Trigonal Pd2AuCuSn from first principles

Pd2AuCuSn was derived from Pd2AuInSn (P3m1; itself made from Pd2AuSn2 by substitution) by replacing In by Cu.

Method
The geometry is from r2SCAN (500 eV cutoff) under symmetry constraints. Values from PBEsol follow a separate relaxation.

Computing times, on virtual CPUs of a shared Intel Xeon (Granite Rapids) server
Method | k-points | Work | Runs | Total CPU time
r2SCAN | 9×9×6 | 5 cells of 5 atoms, relaxed, with plasma energy | 38 | 4.1 h
PBEsol | 9×9×6 | 5 cells of 5 atoms, relaxed, some with phonons, elastic constants, plasma energy and resistivity | 212 | 16 h
r2SCAN+SOC | 9×9×6 | 5 cells of 5 atoms, fixed geometry | 20 | 55 min
This crystal was computed as one of a series. A total includes any relaxation, mostly from another method's geometry, and further runs for band edges, spin states, other properties or references, whose cells and meshes can differ.

A machine-learned potential finds that this structure, once disturbed, distorts and gains at least 132 meV per atom. The plasma energy is the unscreened one, from the bands' slopes on the Fermi surface, which was sampled on a fine grid of its own, and not on the k-mesh. It is not the plasmon's energy, which is shifted by transitions between bands. Among metals that have been measured, Drude fits to optical data mostly come within 10% of such values for simple and noble metals. They are up to about 40% lower for transition metals and their compounds, and lower still for strongly correlated ones. The mean over directions is a root mean square. Spin-orbit coupling can matter with Au: in tests on metals with 5d elements, it lowered the plasma energy by 5% typically and 17% at most. The product ρλ of resistivity and mean free path follows from the Fermi surface alone, which was sampled on a fine grid of its own, and not on the k-mesh. It assumes one mean free path λ for all electrons, and gives neither ρ nor λ by itself. The smaller it is, the less resistivity a thin film's or wire's surfaces add. As a guide to real films it is rough: among metals that have been measured, fits to resistivity against thickness match it for some, and are larger for most, at times tenfold. The mean over directions is a harmonic one. Spin-orbit coupling can matter with Au: in tests on W and Pt, it raised ρλ by 10 to 25%.

Structure
{"space_group": "P3m1 (No. 156)", "abc_angstrom": [4.38, 4.38, 5.376], "angles": [90, 90, 120], "sites": [["Pd", "1b", 0.3333, 0.6667, 0.7962], ["Pd", "1a", 0, 0, 0.5081], ["Cu", "1b", 0.3333, 0.6667, 0.2887], ["Sn", "1c", 0.6667, 0.3333, 0.6312], ["Au", "1a", 0, 0, 0.0258]]}

Properties
Property | Method and value
Formation energy (eV/atom) | r2SCAN gives −0.129, PBEsol gives −0.128
Volume per atom (Å³) | r2SCAN gives 17.87, PBEsol gives 17.49
Drude plasma energy (mean over directions), in eV | r2SCAN gives 6.30, PBEsol gives 6.25
Resistivity times mean free path, ρλ (mean over directions), in 10⁻¹⁶ Ω m² | r2SCAN gives 10.4, PBEsol gives 9.9

It has no band gap in r2SCAN, and the states at the Fermi level are mainly Sn p and Pd d.

Stability
At 0 K, PBEsol finds almost no stiffness against one strain.